Relaxed structures: Zr6FeTe2

In Zr6FeTe2, every Fe atom was replaced by Ti, V or Ni. Each began in the structure of Zr6FeTe2, and the atoms and the lattice relaxed within its symmetry.

Zr6FeTe2 (P-62m), relaxed in PBEsol (GPAW):
{"group": "P-62m", "cell": {"a": 7.726, "c": 3.552}, "sites": [["Fe", "1a", 0, 0, 0], ["Te", "2d", "1/3", "2/3", 0.5], ["Zr", "3f", 0, 0.5965, 0], ["Zr", "3g", 0, 0.24, 0.5]]}

Zr6VTe2 (P-62m), relaxed in PBEsol (GPAW):
{"group": "P-62m", "cell": {"a": 7.726, "c": 3.634}, "sites": [["Te", "2d", "1/3", "2/3", 0.5], ["V", "1a", 0, 0, 0], ["Zr", "3f", 0, 0.5956, 0], ["Zr", "3g", 0, 0.2447, 0.5]]}

Zr6NiTe2 (P-62m), relaxed in PBEsol (GPAW):
{"group": "P-62m", "cell": {"a": 7.632, "c": 3.656}, "sites": [["Ni", "1a", 0, 0, 0], ["Te", "2d", "1/3", "2/3", 0.5], ["Zr", "3f", 0, 0.593, 0], ["Zr", "3g", 0, 0.2397, 0.5]]}

Zr6TiTe2 (P-62m), held on the lattice of Zr6FeTe2, relaxed in PBEsol (GPAW):
{"group": "P-62m", "cell": {"a": 7.727, "c": 3.551}, "sites": [["Te", "2d", "1/3", "2/3", 0.5], ["Ti", "1a", 0, 0, 0], ["Zr", "3f", 0, 0.5956, 0], ["Zr", "3g", 0, 0.251, 0.5]]}
